Relaxed structures: PdIn2

Films of PdIn2 with (100) faces were cut to different thicknesses. Each has the bulk's composition, and bare surfaces. The in-plane lattice was held at the bulk's, and all atoms relaxed.

PdIn2 (I4/mcm), relaxed in r2SCAN+D3(BJ):
{"group": "I4/mcm", "cell": {"a": 6.528, "c": 5.673}, "sites": [["In", "8h", 0.1664, 0.3336, 0.5], ["Pd", "4a", 0, 0, 0.25]]}

The (100) surface of PdIn2 (I4/mcm), 6.5 Å film, relaxed in r2SCAN:
12
Lattice="6.5658 0 0 0 5.7128 0 0 0 18.44" pbc="T T F"
In 1.827 0 6.425
In 4.739 2.856 6.425
Pd 0 1.428 7.921
Pd 0 4.285 7.921
In 4.3 0 8.362
In 2.265 2.856 8.362
In 1.017 0 10.078
In 5.548 2.856 10.078
Pd 3.283 1.428 10.519
Pd 3.283 4.285 10.519
In 5.11 0 12.015
In 1.456 2.856 12.015

The (100) surface of PdIn2 (I4/mcm), 6.5 Å film, relaxed in PBEsol:
12
Lattice="6.5391 0 0 0 5.6243 0 0 0 18.44" pbc="T T F"
In 1.901 0 6.476
In 4.638 2.812 6.476
Pd 0 1.406 7.881
Pd 0 4.218 7.881
In 4.303 0 8.415
In 2.237 2.812 8.415
In 1.033 0 10.025
In 5.506 2.812 10.025
Pd 3.27 1.406 10.559
Pd 3.27 4.218 10.559
In 5.171 0 11.964
In 1.369 2.812 11.964

The (100) surface of PdIn2 (I4/mcm), 6.5 Å film, relaxed in r2SCAN+D3(BJ):
12
Lattice="6.5273 0 0 0 5.673 0 0 0 18.44" pbc="T T F"
In 1.821 0 6.388
In 4.707 2.837 6.388
Pd 0 1.418 7.899
Pd 0 4.255 7.899
In 4.26 0 8.372
In 2.267 2.837 8.372
In 0.997 0 10.068
In 5.531 2.837 10.068
Pd 3.264 1.418 10.541
Pd 3.264 4.255 10.541
In 5.084 0 12.052
In 1.443 2.837 12.052

The (100) surface of PdIn2 (I4/mcm), 9.8 Å film, relaxed in r2SCAN:
18
Lattice="6.5658 0 0 0 5.7128 0 0 0 21.7096" pbc="T T F"
In 1.999 0 6.563
In 4.567 2.856 6.563
Pd 0 1.428 7.789
Pd 0 4.285 7.789
In 4.375 0 8.619
In 2.191 2.856 8.619
In 1.112 0 9.882
In 5.453 2.856 9.882
Pd 3.283 1.428 10.855
Pd 3.283 4.285 10.855
In 5.453 0 11.827
In 1.112 2.856 11.827
In 2.191 0 13.09
In 4.375 2.856 13.09
Pd 0 1.428 13.921
Pd 0 4.285 13.921
In 4.567 0 15.147
In 1.999 2.856 15.147

The (100) surface of PdIn2 (I4/mcm), 9.8 Å film, relaxed in PBEsol:
18
Lattice="6.5391 0 0 0 5.6243 0 0 0 21.7096" pbc="T T F"
In 2.012 0 6.586
In 4.527 2.812 6.586
Pd 0 1.406 7.786
Pd 0 4.218 7.786
In 4.348 0 8.619
In 2.191 2.812 8.619
In 1.103 0 9.879
In 5.436 2.812 9.879
Pd 3.27 1.406 10.855
Pd 3.27 4.218 10.855
In 5.436 0 11.831
In 1.103 2.812 11.831
In 2.191 0 13.09
In 4.348 2.812 13.09
Pd 0 1.406 13.923
Pd 0 4.218 13.923
In 4.527 0 15.124
In 2.012 2.812 15.124

The (100) surface of PdIn2 (I4/mcm), 9.8 Å film, relaxed in r2SCAN+D3(BJ):
18
Lattice="6.5273 0 0 0 5.673 0 0 0 21.7096" pbc="T T F"
In 1.999 0 6.558
In 4.528 2.837 6.558
Pd 0 1.418 7.783
Pd 0 4.255 7.783
In 4.34 0 8.621
In 2.187 2.837 8.621
In 1.1 0 9.88
In 5.427 2.837 9.88
Pd 3.264 1.418 10.855
Pd 3.264 4.255 10.855
In 5.427 0 11.83
In 1.1 2.837 11.83
In 2.187 0 13.088
In 4.34 2.837 13.088
Pd 0 1.418 13.926
Pd 0 4.255 13.926
In 4.528 0 15.152
In 1.999 2.837 15.152

The (100) surface of PdIn2 (I4/mcm), 13.1 Å film, relaxed in r2SCAN:
24
Lattice="6.5658 0 0 0 5.7128 0 0 0 24.9792" pbc="T T F"
In 1.97 0 6.63
In 4.595 2.856 6.63
Pd 0 1.428 7.844
Pd 0 4.285 7.844
In 4.374 0 8.639
In 2.192 2.856 8.639
In 1.076 0 9.961
In 5.489 2.856 9.961
Pd 3.283 1.428 10.829
Pd 3.283 4.285 10.829
In 5.438 0 11.947
In 1.127 2.856 11.947
In 2.155 0 13.032
In 4.41 2.856 13.032
Pd 0 1.428 14.15
Pd 0 4.285 14.15
In 4.359 0 15.018
In 2.206 2.856 15.018
In 1.091 0 16.34
In 5.474 2.856 16.34
Pd 3.283 1.428 17.135
Pd 3.283 4.285 17.135
In 5.253 0 18.349
In 1.312 2.856 18.349

The (100) surface of PdIn2 (I4/mcm), 13.1 Å film, relaxed in PBEsol:
24
Lattice="6.5391 0 0 0 5.6243 0 0 0 24.9792" pbc="T T F"
In 2.002 0 6.648
In 4.537 2.812 6.648
Pd 0 1.406 7.819
Pd 0 4.218 7.819
In 4.354 0 8.656
In 2.185 2.812 8.656
In 1.075 0 9.939
In 5.465 2.812 9.939
Pd 3.27 1.406 10.851
Pd 3.27 4.218 10.851
In 5.434 0 11.933
In 1.105 2.812 11.933
In 2.165 0 13.046
In 4.375 2.812 13.046
Pd 0 1.406 14.128
Pd 0 4.218 14.128
In 4.344 0 15.04
In 2.195 2.812 15.04
In 1.085 0 16.323
In 5.454 2.812 16.323
Pd 3.27 1.406 17.16
Pd 3.27 4.218 17.16
In 5.271 0 18.332
In 1.268 2.812 18.332

The (100) surface of PdIn2 (I4/mcm), 13.1 Å film, relaxed in r2SCAN+D3(BJ):
24
Lattice="6.5273 0 0 0 5.673 0 0 0 24.9792" pbc="T T F"
In 1.977 0 6.615
In 4.551 2.837 6.615
Pd 0 1.418 7.832
Pd 0 4.255 7.832
In 4.34 0 8.647
In 2.188 2.837 8.647
In 1.068 0 9.952
In 5.46 2.837 9.952
Pd 3.264 1.418 10.843
Pd 3.264 4.255 10.843
In 5.415 0 11.943
In 1.113 2.837 11.943
In 2.151 0 13.036
In 4.376 2.837 13.036
Pd 0 1.418 14.136
Pd 0 4.255 14.136
In 4.331 0 15.027
In 2.196 2.837 15.027
In 1.076 0 16.332
In 5.451 2.837 16.332
Pd 3.264 1.418 17.147
Pd 3.264 4.255 17.147
In 5.24 0 18.364
In 1.287 2.837 18.364
